Relaxed structures: SiC

A uniaxial stress strained SiC along [1-100]. Positive strain is tensile. The atoms and the rest of the lattice relaxed, so that the only stress is the imposed one.

SiC (R3m), +1% uniaxial strain along [1-100], relaxed in PBEsol (VASP):
{"group": "Cm", "cell": {"a": 5.388, "b": 3.074, "c": 22.729, "beta": 94.51}, "sites": [["C", "2a", 0.0278, 0.5, 0.5834], ["C", "2a", 0.0858, 0, 0.2497], ["C", "2a", 0.1015, 0.5, 0.8056], ["C", "2a", 0.1752, 0.5, 0.0279], ["C", "2a", 0.2332, 0, 0.6942], ["C", "2a", 0.3223, 0.5, 0.4719], ["C", "2a", 0.3805, 0, 0.1388], ["C", "2a", 0.4541, 0, 0.3611], ["C", "2a", 0.4696, 0.5, 0.9164], ["Si", "2a", 0.0563, 0.5, 0.6668], ["Si", "2a", 0.1127, 0, 0.3334], ["Si", "2a", 0.1283, 0.5, 0.8891], ["Si", "2a", 0.2036, 0.5, 0.1113], ["Si", "2a", 0.26, 0, 0.7779], ["Si", "2a", 0.3509, 0.5, 0.5556], ["Si", "2a", 0.409, 0, 0.2223], ["Si", "2a", 0.481, 0, 0.4445], ["Si", "2a", 0.4983, 0.5, 0.0001]]}

SiC (R3m), +2% uniaxial strain along [1-100], relaxed in PBEsol (VASP):
{"group": "Cm", "cell": {"a": 5.442, "b": 3.068, "c": 22.71, "beta": 94.53}, "sites": [["C", "2a", 0.0278, 0.5, 0.5833], ["C", "2a", 0.0881, 0, 0.2496], ["C", "2a", 0.1011, 0.5, 0.8056], ["C", "2a", 0.1744, 0.5, 0.0278], ["C", "2a", 0.2348, 0, 0.6941], ["C", "2a", 0.3207, 0.5, 0.4719], ["C", "2a", 0.3813, 0, 0.1388], ["C", "2a", 0.4545, 0, 0.3611], ["C", "2a", 0.4673, 0.5, 0.9164], ["Si", "2a", 0.057, 0.5, 0.6668], ["Si", "2a", 0.114, 0, 0.3334], ["Si", "2a", 0.1271, 0.5, 0.8891], ["Si", "2a", 0.2036, 0.5, 0.1114], ["Si", "2a", 0.2606, 0, 0.7779], ["Si", "2a", 0.3501, 0.5, 0.5557], ["Si", "2a", 0.4104, 0, 0.2223], ["Si", "2a", 0.4804, 0, 0.4446], ["Si", "2a", 0.4967, 0.5, 0.0002]]}

SiC (R3m), +2% uniaxial strain along [1-100], other dimensions held, relaxed in PBEsol (VASP):
{"group": "Cm", "cell": {"a": 5.442, "b": 3.08, "c": 22.75, "beta": 94.57}, "sites": [["C", "2a", 0.0278, 0.5, 0.5833], ["C", "2a", 0.0873, 0, 0.2496], ["C", "2a", 0.1012, 0.5, 0.8056], ["C", "2a", 0.1747, 0.5, 0.0278], ["C", "2a", 0.2342, 0, 0.6941], ["C", "2a", 0.3213, 0.5, 0.4719], ["C", "2a", 0.381, 0, 0.1388], ["C", "2a", 0.4544, 0, 0.3611], ["C", "2a", 0.4682, 0.5, 0.9164], ["Si", "2a", 0.0568, 0.5, 0.6668], ["Si", "2a", 0.1135, 0, 0.3334], ["Si", "2a", 0.1275, 0.5, 0.8891], ["Si", "2a", 0.2036, 0.5, 0.1114], ["Si", "2a", 0.2604, 0, 0.7779], ["Si", "2a", 0.3504, 0.5, 0.5557], ["Si", "2a", 0.4099, 0, 0.2223], ["Si", "2a", 0.4806, 0, 0.4446], ["Si", "2a", 0.4973, 0.5, 0.0002]]}
